Relaxed structures: Y2TaAsO8

Biaxial strain was applied to Y2TaAsO8 in the (100) plane. Positive strain is tensile. Indices refer to the conventional cell of the ordered crystal (Cm). The atoms and the rest of the lattice relaxed, so that the only stress is the imposed one.

Y2TaAsO8 (Cm), -1% biaxial strain in the (100) plane, relaxed in PBE:
{"group": "Cm", "cell": {"a": 14.949, "b": 3.768, "c": 5.268, "beta": 93.28}, "sites": [["As", "2a", 0.4111, 0, 0.7631], ["O", "2a", 0.0109, 0.5, 0.9511], ["O", "2a", 0.0957, 0, 0.2271], ["O", "2a", 0.1484, 0.5, 0.612], ["O", "2a", 0.2047, 0.5, 0.1087], ["O", "2a", 0.3034, 0, 0.5508], ["O", "2a", 0.3388, 0, 0.032], ["O", "2a", 0.3994, 0.5, 0.727], ["O", "2a", 0.4647, 0, 0.4457], ["Ta", "2a", 0.0846, 0.5, 0.2917], ["Y", "2a", 0.195, 0, 0.8503], ["Y", "2a", 0.3432, 0.5, 0.3073]]}

Y2TaAsO8 (Cm), -2% biaxial strain in the (100) plane, relaxed in PBE:
{"group": "Cm", "cell": {"a": 15.131, "b": 3.73, "c": 5.215, "beta": 93.03}, "sites": [["As", "2a", 0.4113, 0, 0.7634], ["O", "2a", 0.0092, 0.5, 0.9537], ["O", "2a", 0.097, 0, 0.2188], ["O", "2a", 0.1461, 0.5, 0.6145], ["O", "2a", 0.2055, 0.5, 0.1114], ["O", "2a", 0.3041, 0, 0.5502], ["O", "2a", 0.339, 0, 0.0328], ["O", "2a", 0.3992, 0.5, 0.7289], ["O", "2a", 0.465, 0, 0.4457], ["Ta", "2a", 0.0838, 0.5, 0.291], ["Y", "2a", 0.1967, 0, 0.851], ["Y", "2a", 0.3431, 0.5, 0.3053]]}

Y2TaAsO8 (Cm), -3% biaxial strain in the (100) plane, relaxed in PBE:
{"group": "Cm", "cell": {"a": 15.319, "b": 3.692, "c": 5.161, "beta": 92.79}, "sites": [["As", "2a", 0.4116, 0, 0.7639], ["O", "2a", 0.0077, 0.5, 0.9559], ["O", "2a", 0.098, 0, 0.2106], ["O", "2a", 0.1439, 0.5, 0.6172], ["O", "2a", 0.2063, 0.5, 0.1145], ["O", "2a", 0.3047, 0, 0.5498], ["O", "2a", 0.3393, 0, 0.0332], ["O", "2a", 0.399, 0.5, 0.7307], ["O", "2a", 0.4651, 0, 0.4456], ["Ta", "2a", 0.083, 0.5, 0.2904], ["Y", "2a", 0.1983, 0, 0.8515], ["Y", "2a", 0.343, 0.5, 0.3036]]}

Y2TaAsO8 (Cm), -3% biaxial strain in the (100) plane, other dimensions held, relaxed in PBE:
{"group": "Cm", "cell": {"a": 14.77, "b": 3.692, "c": 5.161, "beta": 93.45}, "sites": [["As", "2a", 0.4101, 0, 0.7621], ["O", "2a", 0.0115, 0.5, 0.9478], ["O", "2a", 0.0963, 0, 0.2191], ["O", "2a", 0.147, 0.5, 0.6199], ["O", "2a", 0.2064, 0.5, 0.115], ["O", "2a", 0.3018, 0, 0.5482], ["O", "2a", 0.3386, 0, 0.0332], ["O", "2a", 0.4001, 0.5, 0.7329], ["O", "2a", 0.4632, 0, 0.4416], ["Ta", "2a", 0.0848, 0.5, 0.2923], ["Y", "2a", 0.1943, 0, 0.8516], ["Y", "2a", 0.346, 0.5, 0.3031]]}
